Relaxed structures: Au4SnSb

Hydrostatic pressure was applied to Au4SnSb. The atoms and the lattice relaxed at each pressure.

Au4SnSb (R3), unstable to distortion according to a learned potential, relaxed in PBE (VASP):
{"group": "R3", "cell": {"a": 5.604, "c": 14.036}, "sites": [["Au", "3a", 0, 0, 0.6689], ["Au", "9b", 0.0008, 0.573, 0.1681], ["Sb", "3a", 0, 0, 0.2865], ["Sn", "3a", 0, 0, 0.0403]]}

Au4SnSb (R3), at 2 GPa, relaxed in r2SCAN (VASP):
{"group": "R3", "cell": {"a": 5.529, "c": 13.879}, "sites": [["Au", "3a", 0, 0, 0.6691], ["Au", "9b", 0.0009, 0.5805, 0.168], ["Sb", "3a", 0, 0, 0.2862], ["Sn", "3a", 0, 0, 0.0407]]}

Au4SnSb (R3), at 2 GPa, relaxed in PBE (VASP):
{"group": "R3", "cell": {"a": 5.569, "c": 13.913}, "sites": [["Au", "3a", 0, 0, 0.6686], ["Au", "9b", 0.0007, 0.5738, 0.1679], ["Sb", "3a", 0, 0, 0.2884], ["Sn", "3a", 0, 0, 0.0393]]}

Au4SnSb (R3), at 4 GPa, relaxed in r2SCAN (VASP):
{"group": "R3", "cell": {"a": 5.502, "c": 13.763}, "sites": [["Au", "3a", 0, 0, 0.3312], ["Au", "9b", 0.0861, 0.752, 0.1654], ["Sb", "3a", 0, 0, 0.7118], ["Sn", "3a", 0, 0, 0.9607]]}

Au4SnSb (R3), at 4 GPa, relaxed in PBE (VASP):
{"group": "R3", "cell": {"a": 5.539, "c": 13.807}, "sites": [["Au", "3a", 0, 0, 0.6683], ["Au", "9b", 0.0007, 0.5747, 0.1678], ["Sb", "3a", 0, 0, 0.2901], ["Sn", "3a", 0, 0, 0.0383]]}

Au4SnSb (R3), at 6 GPa, relaxed in r2SCAN (VASP):
{"group": "R3", "cell": {"a": 5.477, "c": 13.656}, "sites": [["Au", "3a", 0, 0, 0.6686], ["Au", "9b", 0.0007, 0.5825, 0.1678], ["Sb", "3a", 0, 0, 0.2902], ["Sn", "3a", 0, 0, 0.0378]]}

Au4SnSb (R3), at 6 GPa, relaxed in PBE (VASP):
{"group": "R3", "cell": {"a": 5.51, "c": 13.714}, "sites": [["Au", "3a", 0, 0, 0.6681], ["Au", "9b", 0.0006, 0.5758, 0.1676], ["Sb", "3a", 0, 0, 0.2915], ["Sn", "3a", 0, 0, 0.0374]]}

Au4SnSb (R3), at 8 GPa, relaxed in PBE (VASP):
{"group": "R3", "cell": {"a": 5.484, "c": 13.632}, "sites": [["Au", "3a", 0, 0, 0.332], ["Au", "9b", 0.0901, 0.7562, 0.1658], ["Sb", "3a", 0, 0, 0.7072], ["Sn", "3a", 0, 0, 0.9634]]}
